Al4PNSb2 (Amm2)

This crystal was built from In4PAsSb2 (Amm2; itself made from InAs by substitution) by replacing As by N, then replacing In by Al.

Method
r2SCAN: meta-GGA DFT, gave the structure
HSE06: hybrid DFT, relaxed for itself
PBEsol: plane-wave DFT, relaxed for itself
PET-OMat-S: machine-learned potential, relaxed for itself

Computing times, on virtual CPUs of a shared AMD EPYC server
Method | k-points | One run
r2SCAN | 10×6×6 | 75 s on 1 CPU
PBEsol | 10×6×6 | 50 s on 1 CPU
HSE06 | 8×5×5 | 64 s on 4 CPUs
PET-OMat-S | n/a | under 1 s on 1 CPU
One run is the wall time to compute the 8-atom cell from scratch, at fixed geometry with those k-points, plus any analysis of its bands, orbitals and charges, which differs between methods.

The formation energy's elemental references include orthorhombic P. HSE06 tends to make a metal's bands too wide and its moments too large, so a GGA is often nearer to measurement. The density of states is a broadened average over interpolated bands, and can be 20% or more from the value at the Fermi level itself.

Structure
The crystal is orthorhombic, Amm2 (No. 38), with a = 3.827 Å, b = 7.856 Å, c = 11.247 Å. Its sites are P 2b (1/2, 0, 0.4937); N 2b (1/2, 0, 0.9978); Al 4e (1/2, 0.285, 0.4068), 2a (0, 0, 0.6112), 2a (0, 0, 0.0844); Sb 4d (0, 0.244, 0.2497).

Properties
Property | r2SCAN | HSE06 | PBEsol | PET-OMat-S
Formation energy (eV/atom) | −0.310 | −0.281 | −0.217 | −0.244
Volume per atom (Å³) | 21.13 | 21.01 | 20.83 | 21.63
Bulk modulus (GPa) | n/a | 76 | n/a | 67
Density of states at E_F (states/eV per atom) | 0.20 | 0.15 | 0.27 | n/a
Highest phonon at Γ (cm⁻¹) | 538 | 549 | 536 | 540

It has no band gap in r2SCAN. It has none in HSE06 either.

Stability
At 0 K, r2SCAN finds no imaginary vibration at the zone centre, though PBEsol finds it unstable against strain.